Computed properties of Ti2CrIr (P4/mmm)

The starting structure is a calculated one from the Open Quantum Materials Database.

Our DFT code relaxed the cell in PBEsol, with our DFT code's soft PAW datasets, plane waves to 420 eV, Gaussian smearing of 0.1 eV. That geometry also served for the hybrid HSE06 (our DFT code) and the hybrid HSEsol (our DFT code). A copy was also relaxed with the machine-learned potential MACE-MPA-0.

Computing times, on virtual CPUs of a shared AMD EPYC server
Method | k-points | One run
PBEsol (our DFT code) | 9×9×12 | 23 s on 1 CPU
mBEEF (VASP) | 9×9×12 | not given
r2SCAN (GPAW) | 9×9×12 | not given
HSE06 (our DFT code) | 9×9×11 | 24 s on 6 CPUs
HSEsol (our DFT code) | 9×9×11 | 19 s on 6 CPUs
MACE-MPA-0 | n/a | under 1 s on 1 CPU
PBEsol+DMFT (w2dynamics) | 12×8×8 | not given
One run is the wall time to compute the 4-atom cell from scratch, at fixed geometry with those k-points, plus any analysis of its bands, orbitals and charges, which differs between methods. DMFT's k-points and times are for primitive cells, which can have fewer atoms, and one run covers its bands and all the iterations of its loop.

The properties listed below are for a state with no moment on Cr. HSE06 tends to make a metal's bands too wide and its moments too large, so a GGA is often nearer to measurement. HSEsol tends to make a metal's bands too wide and its moments too large, so a GGA is often nearer to measurement. HSEsol is HSE06's screened hybrid on PBEsol in place of PBE. The density of states is a broadened average over interpolated bands, and can be 20% or more from the value at the Fermi level itself.

data_Ti2CrIr
_symmetry_space_group_name_H-M 'P4/mmm'
_symmetry_Int_Tables_number 123
_cell_length_a 4.304
_cell_length_b 4.304
_cell_length_c 3.005
_cell_angle_alpha 90
_cell_angle_beta 90
_cell_angle_gamma 90
loop_
_atom_site_label
_atom_site_fract_x
_atom_site_fract_y
_atom_site_fract_z
Ti1 0 0.5 0.5
Cr1 0 0 0
Ir1 0.5 0.5 0

At 0 K, PBEsol finds no imaginary vibration at the zone centre.

Property | Method and value
Formation energy (eV/atom) | PBEsol gives −0.544, MACE-MPA-0 gives −0.542
Bulk modulus (GPa) | PBEsol gives 220, MACE-MPA-0 gives 205
Density of states within 0.4 eV of E_F (states/eV per atom) | PBEsol gives 0.83, HSE06 gives 0.64, HSEsol gives 0.63
Shear modulus (GPa) | PBEsol gives 102, MACE-MPA-0 gives 83